Computed properties of MgSnS3 (R-3)

MgSnS3 was derived from ZnSnO3 (R-3) by replacing O by S, then replacing Zn by Mg.

Structure relaxed by r2SCAN+D3(BJ) in our DFT code. Relaxed separately: the hybrid HSE06+D3(BJ) (our DFT code) and rVV10 (our DFT code).

Computing times, on virtual CPUs of a shared AMD EPYC server
Method | k-points | One run
r2SCAN+D3(BJ) (our DFT code) | 6×6×6 | 63 s on 1 CPU
rVV10 (our DFT code) | 6×6×6 | 57 s on 1 CPU
r2SCAN+SOC (our DFT code) | 6×6×6 | 79 s on 2 CPUs
HLE17 (VASP) | 6×6×6 | not given
HSE06+D3(BJ) (our DFT code) | 6×6×6 | 55 s on 6 CPUs
One run is the wall time to compute the 10-atom cell from scratch, at fixed geometry with those k-points, plus any analysis of its bands, orbitals and charges, which differs between methods.

An atom moved by 1.1 Å as the cell relaxed, so its bonds may not be those that it was built with. The formation energy's elemental references include the S8 molecule. HSE06+D3(BJ) (our DFT code): In tests on layered crystals, this functional made a layer's own lattice about 1% too small, and put the layers about 3% too close.

data_MgSnS3
_symmetry_space_group_name_H-M 'R-3'
_symmetry_Int_Tables_number 148
_cell_length_a 6.429
_cell_length_b 6.429
_cell_length_c 17.392
_cell_angle_alpha 90
_cell_angle_beta 90
_cell_angle_gamma 120
loop_
_atom_site_label
_atom_site_fract_x
_atom_site_fract_y
_atom_site_fract_z
S1 0.0079 0.3071 0.2494
Mg1 0 0 0.1455
Sn1 0 0 0.3478

At 0 K, r2SCAN+D3(BJ) finds no imaginary vibration at the zone centre.

Property | Method and value
Band gap (eV) | r2SCAN+D3(BJ) gives 1.89, HSE06+D3(BJ) gives 2.54, rVV10 gives 0.92
Formation energy (eV/atom) | r2SCAN+D3(BJ) gives −1.026, HSE06+D3(BJ) gives −1.043, rVV10 gives −0.906
Volume per atom (Å³) | r2SCAN+D3(BJ) gives 20.75, HSE06+D3(BJ) gives 20.10, rVV10 gives 21.77
Bulk modulus (GPa) | rVV10 gives 66
Harmonic-mean electron mass (m_e) | r2SCAN+D3(BJ) gives 0.669, HSE06+D3(BJ) gives 0.639, rVV10 gives 0.129

In r2SCAN+D3(BJ) the gap is indirect; the valence edge is mainly S p; the conduction edge is mainly S p and Sn s.